Relaxed structures: NaBiSSe

Films of NaBiSSe with (100) faces were cut to different thicknesses. Each has the bulk's composition, and bare surfaces. Indices refer to the conventional cell of the ordered crystal (Pmn21). The in-plane lattice was held at the bulk's, and all atoms relaxed.

The (100) surface of NaBiSSe (Pmn21), 4.2 Å film, relaxed in PBE (Quantum ESPRESSO):
8
Lattice="12.0302 0 0 0 3.8995 0 0 0 15.1109" pbc="T T F"
S 5.799 0 5.929
Na 11.616 1.95 6.239
Bi 7.605 1.95 6.961
Se 9.847 0 7.369
Se 2.183 1.95 7.742
Bi 4.426 0 8.15
Na 0.414 0 8.872
S 6.231 1.95 9.182

The (100) surface of NaBiSSe (Pmn21), 6.3 Å film, relaxed in PBE (Quantum ESPRESSO):
12
Lattice="12.0302 0 0 0 3.8995 0 0 0 17.2219" pbc="T T F"
Se 2.717 2.288 5.621
Bi 4.635 0.303 6.042
S 7.028 2.405 6.548
Na 9.769 2.501 6.633
Bi 7.354 0.54 8.611
Se 10.197 0.551 8.611
S 4.137 0.743 8.611
Na 2.195 2.669 8.611
Na 9.769 2.501 10.589
S 7.028 2.405 10.674
Bi 4.635 0.303 11.18
Se 2.717 2.288 11.601

The (100) surface of NaBiSSe (Pmn21), 8.4 Å film, relaxed in PBE (Quantum ESPRESSO):
16
Lattice="12.0302 0 0 0 3.8995 0 0 0 19.3328" pbc="T T F"
S 7.206 3.898 6.322
Se 2.13 1.949 6.507
Na 11.265 1.952 6.473
Bi 4.232 3.898 6.857
Bi 7.798 1.948 8.085
Se 10.282 0.002 8.279
S 4.954 1.949 8.688
Na 1.264 0.002 8.835
Na 10.766 1.952 10.498
S 7.076 3.898 10.644
Se 1.748 1.952 11.054
Bi 4.233 3.898 11.247
Bi 7.798 1.949 12.476
Se 9.901 3.899 12.826
Na 0.765 0.002 12.86
S 4.824 1.949 13.011
